Relaxed structures: PdTe2

A uniaxial stress strained PdTe2 along [11-20]. Positive strain is tensile. The atoms and the rest of the lattice relaxed, so that the only stress is the imposed one.

PdTe2 (P-3m1), relaxed in MS1 (VASP):
{"group": "P-3m1", "cell": {"a": 4.049, "c": 5.06}, "sites": [["Pd", "1a", 0, 0, 0], ["Te", "2d", "1/3", "2/3", 0.2656]]}

PdTe2 (P-3m1), -2% uniaxial strain along [11-20], relaxed in r2SCAN (our DFT code):
{"group": "C2/m", "cell": {"a": 7.096, "b": 3.987, "c": 5.3, "beta": 90.04}, "sites": [["Pd", "2a", 0, 0, 0], ["Te", "4i", 0.1719, 0.5, 0.2613]]}

PdTe2 (P-3m1), -2% uniaxial strain along [11-20], relaxed in PBEsol (our DFT code):
{"group": "C2/m", "cell": {"a": 7.046, "b": 3.959, "c": 5.116, "beta": 90.46}, "sites": [["Pd", "2a", 0, 0, 0], ["Te", "4i", 0.1693, 0.5, 0.732]]}

PdTe2 (P-3m1), -2% uniaxial strain along [11-20], relaxed in MS1 (VASP):
{"group": "C2/m", "cell": {"a": 7.059, "b": 3.967, "c": 5.101, "beta": 90.42}, "sites": [["Pd", "2a", 0, 0, 0], ["Te", "4i", 0.1693, 0.5, 0.7333]]}

PdTe2 (P-3m1), -2% uniaxial strain along [11-20], relaxed in HSE06 (our DFT code):
{"group": "C2/m", "cell": {"a": 7.083, "b": 3.982, "c": 5.166, "beta": 90.66}, "sites": [["Pd", "2a", 0, 0, 0], ["Te", "4i", 0.1675, 0.5, 0.7377]]}

PdTe2 (P-3m1), -2% uniaxial strain along [11-20], relaxed in rev-vdW-DF2 (CP2K):
{"group": "C2/m", "cell": {"a": 7.151, "b": 4.02, "c": 5.36, "beta": 90.66}, "sites": [["Pd", "2a", 0, 0, 0], ["Te", "4i", 0.1677, 0.5, 0.7348]]}

PdTe2 (P-3m1), -1% uniaxial strain along [11-20], relaxed in r2SCAN (our DFT code):
{"group": "C2/m", "cell": {"a": 7.07, "b": 4.027, "c": 5.279, "beta": 90.04}, "sites": [["Pd", "2a", 0, 0, 0], ["Te", "4i", 0.1689, 0.5, 0.7392]]}

PdTe2 (P-3m1), -1% uniaxial strain along [11-20], relaxed in PBEsol (our DFT code):
{"group": "C2/m", "cell": {"a": 7.021, "b": 4.0, "c": 5.095, "beta": 90.26}, "sites": [["Pd", "2a", 0, 0, 0], ["Te", "4i", 0.1677, 0.5, 0.7326]]}

PdTe2 (P-3m1), -1% uniaxial strain along [11-20], relaxed in MS1 (VASP):
{"group": "C2/m", "cell": {"a": 7.036, "b": 4.008, "c": 5.08, "beta": 90.23}, "sites": [["Pd", "2a", 0, 0, 0], ["Te", "4i", 0.1678, 0.5, 0.7339]]}

PdTe2 (P-3m1), -1% uniaxial strain along [11-20], relaxed in HSE06 (our DFT code):
{"group": "C2/m", "cell": {"a": 7.061, "b": 4.023, "c": 5.144, "beta": 90.34}, "sites": [["Pd", "2a", 0, 0, 0], ["Te", "4i", 0.167, 0.5, 0.7382]]}

PdTe2 (P-3m1), -1% uniaxial strain along [11-20], relaxed in rev-vdW-DF2 (CP2K):
{"group": "C2/m", "cell": {"a": 7.128, "b": 4.061, "c": 5.337, "beta": 90.31}, "sites": [["Pd", "2a", 0, 0, 0], ["Te", "4i", 0.1672, 0.5, 0.7351]]}

PdTe2 (P-3m1), +1% uniaxial strain along [11-20], relaxed in r2SCAN (our DFT code):
{"group": "C2/m", "cell": {"a": 7.024, "b": 4.109, "c": 5.236, "beta": 90.19}, "sites": [["Pd", "2a", 0, 0, 0], ["Te", "4i", 0.1655, 0.5, 0.2602]]}

PdTe2 (P-3m1), +1% uniaxial strain along [11-20], relaxed in PBEsol (our DFT code):
{"group": "C2/m", "cell": {"a": 6.974, "b": 4.08, "c": 5.054, "beta": 90.28}, "sites": [["Pd", "2a", 0, 0, 0], ["Te", "4i", 0.1659, 0.5, 0.2664]]}

PdTe2 (P-3m1), +1% uniaxial strain along [11-20], relaxed in MS1 (VASP):
{"group": "C2/m", "cell": {"a": 6.99, "b": 4.089, "c": 5.042, "beta": 90.27}, "sites": [["Pd", "2a", 0, 0, 0], ["Te", "4i", 0.1659, 0.5, 0.2651]]}

PdTe2 (P-3m1), +1% uniaxial strain along [11-20], relaxed in HSE06 (our DFT code):
{"group": "C2/m", "cell": {"a": 7.017, "b": 4.104, "c": 5.105, "beta": 90.35}, "sites": [["Pd", "2a", 0, 0, 0], ["Te", "4i", 0.1665, 0.5, 0.261]]}

PdTe2 (P-3m1), +1% uniaxial strain along [11-20], relaxed in rev-vdW-DF2 (CP2K):
{"group": "C2/m", "cell": {"a": 7.084, "b": 4.143, "c": 5.293, "beta": 90.35}, "sites": [["Pd", "2a", 0, 0, 0], ["Te", "4i", 0.1664, 0.5, 0.2642]]}

PdTe2 (P-3m1), +2% uniaxial strain along [11-20], relaxed in r2SCAN (our DFT code):
{"group": "C2/m", "cell": {"a": 7.002, "b": 4.15, "c": 5.216, "beta": 90.51}, "sites": [["Pd", "2a", 0, 0, 0], ["Te", "4i", 0.1652, 0.5, 0.2599]]}

PdTe2 (P-3m1), +2% uniaxial strain along [11-20], relaxed in PBEsol (our DFT code):
{"group": "C2/m", "cell": {"a": 6.951, "b": 4.121, "c": 5.034, "beta": 90.62}, "sites": [["Pd", "2a", 0, 0, 0], ["Te", "4i", 0.1655, 0.5, 0.266]]}

PdTe2 (P-3m1), +2% uniaxial strain along [11-20], relaxed in MS1 (VASP):
{"group": "C2/m", "cell": {"a": 6.968, "b": 4.129, "c": 5.022, "beta": 90.6}, "sites": [["Pd", "2a", 0, 0, 0], ["Te", "4i", 0.1656, 0.5, 0.2647]]}

PdTe2 (P-3m1), +2% uniaxial strain along [11-20], relaxed in HSE06 (our DFT code):
{"group": "C2/m", "cell": {"a": 6.995, "b": 4.145, "c": 5.086, "beta": 90.75}, "sites": [["Pd", "2a", 0, 0, 0], ["Te", "4i", 0.1665, 0.5, 0.2607]]}

PdTe2 (P-3m1), +2% uniaxial strain along [11-20], relaxed in rev-vdW-DF2 (CP2K):
{"group": "C2/m", "cell": {"a": 7.062, "b": 4.184, "c": 5.272, "beta": 90.72}, "sites": [["Pd", "2a", 0, 0, 0], ["Te", "4i", 0.1664, 0.5, 0.264]]}

PdTe2 (P-3m1), +2% uniaxial strain along [11-20], other dimensions held, relaxed in r2SCAN (our DFT code):
{"group": "C2/m", "cell": {"a": 7.046, "b": 4.15, "c": 5.257, "beta": 90.0}, "sites": [["Pd", "2a", 0, 0, 0], ["Te", "4i", 0.1635, 0.5, 0.7429]]}

PdTe2 (P-3m1), +2% uniaxial strain along [11-20], other dimensions held, relaxed in PBEsol (our DFT code):
{"group": "C2/m", "cell": {"a": 6.998, "b": 4.121, "c": 5.075, "beta": 90.0}, "sites": [["Pd", "2a", 0, 0, 0], ["Te", "4i", 0.1638, 0.5, 0.7364]]}

PdTe2 (P-3m1), +2% uniaxial strain along [11-20], other dimensions held, relaxed in MS1 (VASP):
{"group": "C2/m", "cell": {"a": 7.012, "b": 4.129, "c": 5.06, "beta": 90.0}, "sites": [["Pd", "2a", 0, 0, 0], ["Te", "4i", 0.1639, 0.5, 0.7377]]}

PdTe2 (P-3m1), +2% uniaxial strain along [11-20], other dimensions held, relaxed in HSE06 (our DFT code):
{"group": "C2/m", "cell": {"a": 7.038, "b": 4.145, "c": 5.123, "beta": 90.0}, "sites": [["Pd", "2a", 0, 0, 0], ["Te", "4i", 0.1645, 0.5, 0.7415]]}

PdTe2 (P-3m1), +2% uniaxial strain along [11-20], other dimensions held, relaxed in rev-vdW-DF2 (CP2K):
{"group": "C2/m", "cell": {"a": 7.105, "b": 4.184, "c": 5.315, "beta": 90.0}, "sites": [["Pd", "2a", 0, 0, 0], ["Te", "4i", 0.1643, 0.5, 0.7384]]}
